Relaxed structures: InGa5Sb6

In InGa5Sb6, every Sb atom was replaced by P or As. Each began in the structure of InGa5Sb6, and the atoms and the lattice relaxed within its symmetry.

InGa5Sb6 (R3), relaxed in MS-PBEl (VASP):
{"group": "R3", "cell": {"a": 7.607, "c": 21.751}, "sites": [["Ga", "3a", 0, 0, 0.336], ["Ga", "3a", 0, 0, 0.9974], ["Ga", "9b", 0.0062, 0.337, 0.8339], ["In", "3a", 0, 0, 0.6665], ["Sb", "3a", 0, 0, 0.1217], ["Sb", "3a", 0, 0, 0.4605], ["Sb", "3a", 0, 0, 0.7959], ["Sb", "9b", 0.0169, 0.337, 0.9568]]}

InGa5P6 (R3), relaxed in MS-PBEl (VASP):
{"group": "R3", "cell": {"a": 6.79, "c": 19.361}, "sites": [["Ga", "3a", 0, 0, 0.334], ["Ga", "3a", 0, 0, 0.9974], ["Ga", "9b", 0.0013, 0.3373, 0.8337], ["In", "3a", 0, 0, 0.6678], ["P", "3a", 0, 0, 0.1224], ["P", "3a", 0, 0, 0.459], ["P", "3a", 0, 0, 0.7982], ["P", "9b", 0.0183, 0.3362, 0.9566]]}

InGa5As6 (R3), relaxed in r2SCAN (our DFT code):
{"group": "R3", "cell": {"a": 7.008, "c": 20.007}, "sites": [["As", "3a", 0, 0, 0.1223], ["As", "3a", 0, 0, 0.4601], ["As", "3a", 0, 0, 0.7967], ["As", "9b", 0.0194, 0.3364, 0.9566], ["Ga", "3a", 0, 0, 0.3357], ["Ga", "3a", 0, 0, 0.9983], ["Ga", "9b", 0.0048, 0.3371, 0.8335], ["In", "3a", 0, 0, 0.6663]]}

InGa5As6 (R3), relaxed in MS-PBEl (VASP):
{"group": "R3", "cell": {"a": 7.054, "c": 20.137}, "sites": [["As", "3a", 0, 0, 0.1238], ["As", "3a", 0, 0, 0.4588], ["As", "3a", 0, 0, 0.7965], ["As", "9b", 0.0174, 0.3345, 0.9567], ["Ga", "3a", 0, 0, 0.3337], ["Ga", "3a", 0, 0, 0], ["Ga", "9b", 0.0012, 0.3342, 0.8335], ["In", "3a", 0, 0, 0.6665]]}
